Crystal record: Sc2Cu4AlGa5 (Cmmm)

Sc2Cu4AlGa5 was modelled from YCu2Al3 (P6/mmm) by replacing Y by Sc, then replacing 83.3% of the Al by Ga in an ordered pattern.

How was it computed?
The geometry is from r2SCAN (our DFT code, 500 eV cutoff) under symmetry constraints. Values from the hybrid HSE06 (our DFT code) and PBEsol (our DFT code) follow a separate relaxation.

Computing times, on virtual CPUs of a shared AMD EPYC server
Method | k-points | One run
r2SCAN (our DFT code) | 7×7×4 | 1.7 min on 1 CPU
r2SCAN (VASP) | 7×7×4 | not given
PBEsol (our DFT code) | 7×7×4 | 63 s on 1 CPU
mBEEF (VASP) | 7×7×4 | not given
r2SCAN+SOC (our DFT code) | 7×7×4 | 2.4 min on 2 CPUs
HSE06 (our DFT code) | 7×7×4 | 65 s on 8 CPUs
One run is the wall time to compute the 12-atom cell from scratch, at fixed geometry with those k-points, plus any analysis of its bands, orbitals and charges, which differs between methods.

A machine-learned potential finds that this structure, once disturbed, distorts and gains at least 59 meV per atom. HSE06 tends to make a metal's bands too wide and its moments too large, so a GGA is often nearer to measurement. The density of states is a broadened average over interpolated bands, and can be 20% or more from the value at the Fermi level itself.

Where are the atoms?
data_Sc2Cu4AlGa5
_symmetry_space_group_name_H-M 'Cmmm'
_symmetry_Int_Tables_number 65
_cell_length_a 5.166
_cell_length_b 8.888
_cell_length_c 8.012
_cell_angle_alpha 90
_cell_angle_beta 90
_cell_angle_gamma 90
loop_
_atom_site_label
_atom_site_fract_x
_atom_site_fract_y
_atom_site_fract_z
Ga1 0.25 0.25 0
Ga2 0.25 0.25 0.5
Ga3 0 0.5 0
Al1 0 0.5 0.5
Cu1 0 0.3365 0.2498
Sc1 0 0 0.2541

What does the calculation predict?
Formation energy (eV/atom): r2SCAN gives −0.333, HSE06 gives −0.333, PBEsol gives −0.323
Volume per atom (Å³): r2SCAN gives 15.33, HSE06 gives 15.65, PBEsol gives 15.16
Bulk modulus (GPa): PBEsol gives 110
Density of states within 0.4 eV of E_F (states/eV per atom): r2SCAN gives 0.28, HSE06 gives 0.24, PBEsol gives 0.30
Shear modulus (GPa): PBEsol gives 65
Debye temperature from elasticity (K): PBEsol gives 419

It has no band gap in r2SCAN. It has none in HSE06 either.

What is known of its stability?
At 0 K, PBEsol finds it unstable, with imaginary vibration at the zone centre (down to 53i cm⁻¹).